Crystal record: Sc2InAlN4 (Pm)

The starting structure is that of GaAlN2 (P3m1), with Ga replaced by Sc and half of the Al replaced by In in one ordered arrangement.

We optimised the atoms and lattice with plane-wave r2SCAN in VASP, keeping the symmetry. We then ran G0W0@HSE06 (VASP) on the result.

Computing times, on virtual CPUs of a shared Intel Xeon server
Method | k-points | One run
r2SCAN (VASP) | 5×8×5 | 5 min on 1 CPU
r2SCAN+rVV10 (VASP) | 5×8×5 | 2.6 min on 2 CPUs
MN15 (VASP) | 3×5×3 | 15 min on 4 CPUs
HSE06 (VASP) | 3×5×3 | 10 min on 4 CPUs
G0W0@HSE06 (VASP) | 2×4×2 | 15 min on 16 CPUs
evGW@r2SCAN (VASP) | 2×4×2 | 9.9 min on 16 CPUs
G0W0+BSE (VASP) | 5×8×4 | 16 min on 16 CPUs
One run is the wall time to compute the 8-atom cell from scratch, at fixed geometry with those k-points, plus any analysis of its bands, orbitals and charges, which differs between methods. The time of a method with +BSE in its name includes its semilocal bands and screening, but not the run whose gap it borrows.

The G0W0@HSE06 gap is rough, as its basis and k-mesh aren't fully converged. A mobility here is the drift mobility that phonons alone allow, with no impurities, defects or alloy disorder; a Hall mobility can be 0.6 to 2 times that. It is from the Boltzmann equation at the r2SCAN geometry, with bands fitted to a separate HSE06 run and spin–orbit coupling added. The phonons and couplings are PBEsol's, as the program for them takes no meta-GGA. The phonons are adjusted to match the speeds of sound and zone-centre vibrations of r2SCAN (VASP), and PBEsol's permittivity is lowered by a rule tuned to measured ones. In tests with r2SCAN the mobility was 0.7 to 1.2 times the highest measured one for the purest crystals (Si, Ge, GaAs and InP). Across 33 crystals this ratio was typically 1.3, as it was with PBEsol, and between 0.8 and 5 in four cases out of five. A change of under about 10% can be numerical. For holes, two kinds of valley lie so close in energy that HSE06's usual error could change the mobility greatly.

Band gap (eV): r2SCAN gives 2.27, G0W0@HSE06 gives 3.09
Formation energy (eV/atom): r2SCAN gives −1.367
Volume per atom (Å³): r2SCAN gives 13.55
Electron mobility at 300 K (mean over directions), in cm²/(V s): r2SCAN gives 387

In r2SCAN the gap is indirect; the valence edge is mainly N p; the conduction edge is mainly N s and In s. evGW@r2SCAN tends to overestimate gaps. The self-consistent evGW@r2SCAN in the program VASP gives a band gap of 3.09 eV. MN15 typically makes a semiconductor's gap 1.1 eV too wide. The hybrid MN15 in the program VASP disagrees on the band gap, giving 4.46 eV. TM in the program VASP has no result, as it relaxes the parent to another structure. Excitons were added by the Bethe-Salpeter equation (G0W0+BSE, in VASP), on r2SCAN bands moved rigidly to the gap of G0W0@HSE06. The equation's k-mesh and limited bands can put its refractive index 5% off, or 10% near the absorption edge. Too narrow a borrowed gap puts the excitons too low by as much, and an index too high. In G0W0+BSE, the mean refractive index at 589 nm is 2.61.

At 0 K, r2SCAN finds no imaginary vibration at the zone centre.

The crystal is monoclinic (Pm). Its primitive cell in extended XYZ format, in Å:
8
Lattice="-0.0141 5.2439 0 0 0 -3.4352 -6.0156 -0.0005 0" pbc="T T T"
N -1.818 0.565 0
N -6.008 3.344 0
N -5.191 0.527 -1.718
N -3.03 3.111 -1.718
Al -0.024 5.226 0
Sc -1.962 2.681 0
Sc -5.055 2.692 -1.718
In -3.028 0.063 -1.718